Relaxed structures: MnNi14As

One point defect at a time was put into MnNi14As: Ni vacancy (site 3 of 5); Ni vacancy (site 5 of 5); O interstitial. The perfect cell has 32 atoms. Its lattice was held, and the atoms relaxed.

A neutral Ni vacancy (site 3 of 5) in MnNi14As (P4/mmm), 32-atom cell, spin-polarized, relaxed in r2SCAN:
{"group": "Fmmm", "cell": {"a": 9.951, "b": 9.951, "c": 14.058}, "sites": [["As", "8d", 0.25, 0, 0.25], ["Mn", "8c", 0, 0.25, 0.25], ["Ni", "4a", 0, 0, 0], ["Ni", "8e", 0.25, 0.25, 0], ["Ni", "8f", 0.25, 0.25, 0.25], ["Ni", "8g", 0.2481, 0, 0.5], ["Ni", "8h", 0, 0.2485, 0.5], ["Ni", "8i", 0, 0, 0.2508], ["Ni", "32p", 0.1241, 0.1245, 0.3795], ["Ni", "32p", 0.1263, 0.1255, 0.1224]]}

A neutral Ni vacancy (site 3 of 5) in MnNi14As (P4/mmm), 32-atom cell, spin-polarized, relaxed in PBEsol:
{"group": "Fmmm", "cell": {"a": 9.88, "b": 9.88, "c": 13.943}, "sites": [["As", "8d", 0.25, 0, 0.25], ["Mn", "8c", 0, 0.25, 0.25], ["Ni", "4a", 0, 0, 0], ["Ni", "8e", 0.25, 0.25, 0], ["Ni", "8f", 0.25, 0.25, 0.25], ["Ni", "8g", 0.2485, 0, 0.5], ["Ni", "8h", 0, 0.2486, 0.5], ["Ni", "8i", 0, 0, 0.2508], ["Ni", "32p", 0.1232, 0.124, 0.3787], ["Ni", "32p", 0.1255, 0.1256, 0.1235]]}

A neutral Ni vacancy (site 5 of 5) in MnNi14As (P4/mmm), 32-atom cell, spin-polarized, relaxed in r2SCAN:
31
Lattice="-4.9757 4.9757 0 4.9757 4.9757 0 4.9757 0 -7.0291" pbc="T T T"
Ni 4.969 2.503 -7.026
Mn 0.042 5.017 -6.953
Ni 2.503 4.969 -7.026
Ni 7.48 4.964 -7.028
As 2.435 7.41 -6.969
Ni 4.964 7.48 -7.028
Ni 3.709 1.264 -5.226
Ni 1.264 3.709 -5.226
Ni 3.743 3.743 -5.219
Ni 6.232 3.705 -5.24
Ni 3.705 6.232 -5.24
Ni 6.215 6.215 -5.229
Ni 3.74 8.716 -5.204
Ni 0.034 5.009 -3.567
Ni 2.49 2.49 -3.504
Ni 4.979 2.485 -3.53
Ni 2.485 4.979 -3.53
Ni 4.971 4.971 -3.515
Ni 2.461 7.436 -3.534
Ni 4.97 7.46 -3.515
Ni 2.485 9.946 -3.515
Ni 1.238 1.238 -1.805
Ni -1.238 3.737 -1.829
Ni 1.249 3.735 -1.8
Ni 3.727 3.727 -1.78
Ni -1.24 6.225 -1.8
Ni 1.239 6.214 -1.826
Ni 3.73 6.22 -1.788
Ni 1.244 8.706 -1.788
Mn 0.005 4.981 -0.007
As 2.491 7.467 -0.026

A neutral Ni vacancy (site 5 of 5) in MnNi14As (P4/mmm), 32-atom cell, spin-polarized, relaxed in PBEsol:
31
Lattice="-4.9402 4.9402 0 4.9402 4.9402 0 4.9402 0 -6.9714" pbc="T T T"
Ni 4.951 2.472 -6.961
Ni 7.421 4.926 -6.968
Ni 2.472 4.951 -6.961
Ni 4.926 7.421 -6.968
Mn 0.029 4.969 -6.918
As 2.429 7.369 -6.917
Ni 3.712 1.244 -5.199
Ni 1.244 3.712 -5.199
Ni 3.711 3.711 -5.206
Ni 6.181 3.678 -5.207
Ni 3.678 6.181 -5.207
Ni 6.169 6.169 -5.211
Ni 3.713 8.654 -5.188
Ni 2.473 2.473 -3.485
Ni 2.461 4.949 -3.502
Ni 4.936 4.936 -3.492
Ni 7.411 4.936 -3.492
Ni 0.028 4.968 -3.525
Ni 0.009 7.401 -3.502
Ni 2.446 7.386 -3.504
Ni 4.936 7.411 -3.492
Ni 1.231 1.231 -1.766
Ni -1.229 3.711 -1.789
Ni 1.232 3.71 -1.772
Ni 3.704 3.704 -1.757
Ni -1.231 6.172 -1.772
Ni 1.231 6.172 -1.774
Ni 3.709 6.171 -1.762
Ni 1.23 8.649 -1.762
Mn 0.001 4.941 -0.004
As 2.474 7.415 -0.017

A neutral O interstitial in MnNi14As (P4/mmm), 32-atom cell, spin-polarized, relaxed in r2SCAN:
33
Lattice="-4.9757 4.9757 0 4.9757 4.9757 0 4.9757 0 -7.0291" pbc="T T T"
Ni 3.833 1.34 -5.27
Ni 6.119 3.635 -5.27
Ni 1.262 3.74 -5.29
Ni 3.714 3.74 -5.29
O 7.464 4.976 -5.326
Ni 1.261 6.21 -5.288
Ni 3.714 6.21 -5.288
Ni 6.119 6.316 -5.27
Ni 3.832 8.61 -5.27
Ni 2.488 4.975 -3.557
Ni 2.488 2.518 -3.547
Ni 4.975 2.488 -3.535
Ni 0.042 4.975 -3.547
Ni 4.934 4.975 -3.547
Ni 2.488 7.433 -3.547
Ni 4.977 7.464 -3.535
Ni -2.488 4.974 -3.446
Ni 1.232 3.716 -1.852
Ni 3.744 3.716 -1.852
Ni 1.23 6.235 -1.855
Ni 3.745 6.235 -1.855
Ni 1.228 1.256 -1.846
Ni -1.228 3.719 -1.846
Ni -1.228 6.232 -1.846
Ni 1.228 8.695 -1.846
Ni 2.488 4.984 -0.194
As 2.488 2.425 -0.106
Ni 0 2.487 -0.067
Ni -2.488 4.977 -0.064
Mn -0.029 4.975 -0.076
Mn 5.004 4.975 -0.076
Ni 0 7.463 -0.067
As 2.488 7.529 -0.106

A neutral O interstitial in MnNi14As (P4/mmm), 32-atom cell, spin-polarized, relaxed in PBEsol:
33
Lattice="-4.9402 4.9402 0 4.9402 4.9402 0 4.9402 0 -6.9714" pbc="T T T"
Ni 3.796 1.324 -5.259
Ni 6.084 3.616 -5.259
Ni 1.256 3.727 -5.267
Ni 3.684 3.727 -5.267
Ni 1.256 6.154 -5.267
Ni 3.684 6.154 -5.267
Ni 6.084 6.264 -5.259
Ni 3.796 8.556 -5.259
O 7.41 4.94 -5.235
Ni 2.47 2.501 -3.523
Ni 4.94 2.47 -3.508
Ni 0.039 4.94 -3.521
Ni 2.47 4.94 -3.53
Ni 4.901 4.94 -3.521
Ni 2.47 7.38 -3.523
Ni 4.94 7.41 -3.508
Ni -2.47 4.94 -3.397
Ni 1.22 1.242 -1.814
Ni -1.22 3.698 -1.814
Ni 1.23 3.705 -1.818
Ni 3.71 3.705 -1.818
Ni -1.22 6.182 -1.814
Ni 1.23 6.176 -1.818
Ni 3.71 6.176 -1.818
Ni 1.22 8.638 -1.814
As 2.47 2.412 -0.104
Ni 0 2.47 -0.072
Ni -2.47 4.94 -0.075
Mn -0.032 4.94 -0.08
Ni 2.47 4.941 -0.146
Mn 4.972 4.94 -0.08
Ni 0 7.41 -0.072
As 2.47 7.468 -0.104
